Orthorhombic HfMoS2TeSe from first principles

HfMoS2TeSe was modelled from ReSTe (F-43m) by making a 1 + 1 superlattice of Te and Se (001) planes, then replacing Re by Hf, then replacing 50% of the Hf by Mo in an ordered pattern.

Method
r2SCAN: meta-GGA DFT (VASP), gave the structure
HSE06: hybrid DFT (VASP), at the r2SCAN geometry
PBEsol: plane-wave DFT (VASP), relaxed for itself

Computing times, on virtual CPUs of a shared Intel Xeon server
Method | k-points | One run
r2SCAN (VASP) | 6×6×6 | not given
r2SCAN (GPAW) | 6×6×6 | 4.4 min on 8 CPUs
PBEsol (VASP) | 6×6×6 | not given
MS1 (VASP) | 6×6×6 | not given
HSE06 (VASP) | 6×6×6 | not given
One run is the wall time to compute the 12-atom cell from scratch, at fixed geometry with those k-points, plus any analysis of its bands, orbitals and charges, which differs between methods. HSE06 (VASP) takes its exact exchange from every second k-point along each axis.

The formation energy's elemental references include the S8 molecule. HSE06 tends to make a metal's bands too wide and its moments too large, so a GGA is often nearer to measurement. The density of states is a broadened average over interpolated bands, and can be 20% or more from the value at the Fermi level itself.

Properties
Formation energy (eV/atom): r2SCAN gives −0.984, PBEsol gives −0.879
Volume per atom (Å³): r2SCAN gives 23.39, PBEsol gives 22.07
Density of states within 0.4 eV of E_F (states/eV per atom): r2SCAN gives 0.54, HSE06 gives 0.36, PBEsol gives 0.58

It has no band gap in r2SCAN. It has none in HSE06 either.

Stability
At 0 K, the machine-learned potential PET-MAD-S 1.6 finds no imaginary vibration at the zone centre. Its r2SCAN energy of mixing from Hf2S2TeSe and Mo2S2TeSe in the Imm2 structure is +102 meV/atom.

Structure
data_HfMoS2TeSe
_symmetry_space_group_name_H-M 'Imm2'
_symmetry_Int_Tables_number 44
_cell_length_a 7.237
_cell_length_b 7.483
_cell_length_c 10.368
_cell_angle_alpha 90
_cell_angle_beta 90
_cell_angle_gamma 90
loop_
_atom_site_label
_atom_site_fract_x
_atom_site_fract_y
_atom_site_fract_z
S1 0.2387 0 0.8862
S2 0 0.2543 0.1287
Se1 0.2428 0 0.3689
Te1 0 0.255 0.6107
Mo1 0.1918 0 0.1195
Hf1 0 0.2449 0.886